Relaxed structures: RuNiSi2

In RuNiSi2, one Ru atom in 8 was replaced by Pd or Ir. All runs used one cell of 32 atoms, in which the atoms and the lattice relaxed.

Pd substituting for Ru in RuNiSi2 (P4/mmm), 1 in 8, relaxed in PBEsol (VASP):
{"group": "I4/mmm", "cell": {"a": 8.228, "c": 11.124}, "sites": [["Ni", "4d", 0, 0.5, 0.25], ["Ni", "4e", 0, 0, 0.2531], ["Ni", "8f", 0.25, 0.25, 0.25], ["Pd", "2a", 0, 0, 0], ["Ru", "2b", 0, 0, 0.5], ["Ru", "4c", 0, 0.5, 0], ["Ru", "8h", 0.2494, 0.2494, 0], ["Si", "16n", 0, 0.2493, 0.3686], ["Si", "16n", 0, 0.2535, 0.1349]]}

Ir substituting for Ru in RuNiSi2 (P4/mmm), 1 in 8, relaxed in PBEsol (VASP):
{"group": "I4/mmm", "cell": {"a": 8.229, "c": 11.071}, "sites": [["Ir", "2a", 0, 0, 0], ["Ni", "4d", 0, 0.5, 0.25], ["Ni", "4e", 0, 0, 0.2502], ["Ni", "8f", 0.25, 0.25, 0.25], ["Ru", "2b", 0, 0, 0.5], ["Ru", "4c", 0, 0.5, 0], ["Ru", "8h", 0.2491, 0.2491, 0], ["Si", "16n", 0, 0.2495, 0.3677], ["Si", "16n", 0, 0.2529, 0.1341]]}
